Orthorhombic NiCo6Ga5 from first principles

NiCo6Ga5 was built from MnCo6Ga5 (Cmmm) by replacing Mn by Ni.

The geometry is from r2SCAN (VASP, 500 eV cutoff) under symmetry constraints. Values from PBEsol (VASP) and the machine-learned potential PET-OMat-S follow a separate relaxation.

Computing times, on virtual CPUs of a shared Intel Xeon server
Method | k-points | One run
r2SCAN (VASP) | 8×8×6 | not given
PBEsol (VASP) | 8×8×6 | not given
PET-OMat-S | n/a | under 1 s on 1 CPU
PBEsol+DMFT (w2dynamics) | 10×6×10 | 12 min on 16 CPUs
One run is the wall time to compute the 12-atom cell from scratch, at fixed geometry with those k-points, plus any analysis of its bands, orbitals and charges, which differs between methods. DMFT's k-points and times are for primitive cells, which can have fewer atoms, and one run covers its bands and all the iterations of its loop.

r2SCAN tends to overstate a metal's moments. The density of states is a broadened average over interpolated bands, and can be 20% or more from the value at the Fermi level itself. The spins were started parallel, and another order may lie lower.

Property | Method and value
Formation energy (eV/atom) | r2SCAN gives −0.154, PBEsol gives −0.272, PET-OMat-S gives −0.212
Spin moment per atom (μB) | r2SCAN gives 0.37, PBEsol gives 0.11
Volume per atom (Å³) | r2SCAN gives 11.46, PBEsol gives 11.26, PET-OMat-S gives 11.77
Bulk modulus (GPa) | PET-OMat-S gives 178
Density of states within 0.4 eV of E_F (states/eV per atom) | r2SCAN gives 0.63, PBEsol gives 0.83

It has no band gap in r2SCAN, and the states at the Fermi level are mainly Co d. r2SCAN in the program GPAW has no result, as it didn't converge within the allowed steps. Dynamical mean-field theory (PBEsol+DMFT in w2dynamics; U = 7.3 eV and J = 0.88 eV on Co d; U = 8.5 eV and J = 0.93 eV on Ni d) describes the paramagnet at 600 K. Such results depend on U and J. The paramagnet is a Fermi liquid. It has a mass enhancement of 1.7 and no large unscreened d moment.

At 0 K, PET-OMat-S finds no imaginary vibration at the zone centre.

The crystal is orthorhombic (Cmmm). Its primitive cell in POSCAR format:
NiCo6Ga5
1.0
0 -2.0057 -6.0383
0 -2.0057 6.0383
-5.6783 0 0
Ni Co Ga
1 6 5
Direct
0 0 0
0.5 0.5 0.2499
0.5 0.5 0.7501
0.8336 0.1664 0.2484
0.1664 0.8336 0.7516
0.1664 0.8336 0.2484
0.8336 0.1664 0.7516
0 0 0.5
0.6626 0.3374 0
0.3374 0.6626 0
0.6676 0.3324 0.5
0.3324 0.6676 0.5